Relaxed structures: Li2Te

In Li2Te, every Li atom was replaced by Na or K. Each began in the structure of Li2Te, and the atoms and the lattice relaxed within its symmetry.

Li2Te (Fm-3m), relaxed in PBEsol+D3(BJ) (VASP):
{"group": "Fm-3m", "cell": {"a": 6.305}, "sites": [["Li", "8c", 0.25, 0.25, 0.25], ["Te", "4a", 0, 0, 0]]}

Li2Te (Fm-3m), relaxed in optB88-vdW (SIESTA):
{"group": "Fm-3m", "cell": {"a": 6.562}, "sites": [["Li", "8c", 0.25, 0.25, 0.25], ["Te", "4a", 0, 0, 0]]}

Na2Te (Fm-3m), relaxed in optB88-vdW (SIESTA):
{"group": "Fm-3m", "cell": {"a": 7.286}, "sites": [["Na", "8c", 0.25, 0.25, 0.25], ["Te", "4a", 0, 0, 0]]}

K2Te (Fm-3m), relaxed in PBEsol+D3(BJ) (VASP):
{"group": "Fm-3m", "cell": {"a": 7.928}, "sites": [["K", "8c", 0.25, 0.25, 0.25], ["Te", "4a", 0, 0, 0]]}

K2Te (Fm-3m), relaxed in optB88-vdW (SIESTA):
{"group": "Fm-3m", "cell": {"a": 8.124}, "sites": [["K", "8c", 0.25, 0.25, 0.25], ["Te", "4a", 0, 0, 0]]}
